Relaxed structures: TiMoSi2

In TiMoSi2, every Mo atom was replaced by V or W. Each began in the structure of TiMoSi2, and the atoms and the lattice relaxed within its symmetry.

TiMoSi2 (Pmn21), relaxed in TM (VASP):
{"group": "Pmn2_1", "cell": {"a": 3.929, "b": 6.01, "c": 4.835}, "sites": [["Mo", "2a", 0, 0.5732, 0.1417], ["Si", "2a", 0, 0.2191, 0.8524], ["Si", "2a", 0, 0.6947, 0.6471], ["Ti", "2a", 0, 0.0719, 0.3587]]}

TiMoSi2 (Pmn21), relaxed in rSCAN (GPAW):
{"group": "Pmn2_1", "cell": {"a": 3.934, "b": 6.065, "c": 4.838}, "sites": [["Mo", "2a", 0, 0.5732, 0.1411], ["Si", "2a", 0, 0.2206, 0.8527], ["Si", "2a", 0, 0.6931, 0.6473], ["Ti", "2a", 0, 0.0708, 0.3589]]}

TiVSi2 (Pmn21), relaxed in PBEsol (our DFT code):
{"group": "Pmn2_1", "cell": {"a": 3.614, "b": 6.216, "c": 4.86}, "sites": [["Si", "2a", 0, 0.2166, 0.853], ["Si", "2a", 0, 0.6946, 0.649], ["Ti", "2a", 0, 0.0734, 0.3676], ["V", "2a", 0, 0.5748, 0.1304]]}

TiWSi2 (Pmn21), relaxed in TM (VASP):
{"group": "Pmn2_1", "cell": {"a": 3.965, "b": 5.988, "c": 4.812}, "sites": [["Si", "2a", 0, 0.2174, 0.8518], ["Si", "2a", 0, 0.6979, 0.6471], ["Ti", "2a", 0, 0.073, 0.3584], ["W", "2a", 0, 0.5719, 0.1427]]}

TiWSi2 (Pmn21), relaxed in rSCAN (GPAW):
{"group": "Pmn2_1", "cell": {"a": 3.979, "b": 6.037, "c": 4.812}, "sites": [["Si", "2a", 0, 0.2195, 0.8516], ["Si", "2a", 0, 0.6958, 0.6475], ["Ti", "2a", 0, 0.0715, 0.3581], ["W", "2a", 0, 0.5717, 0.1427]]}
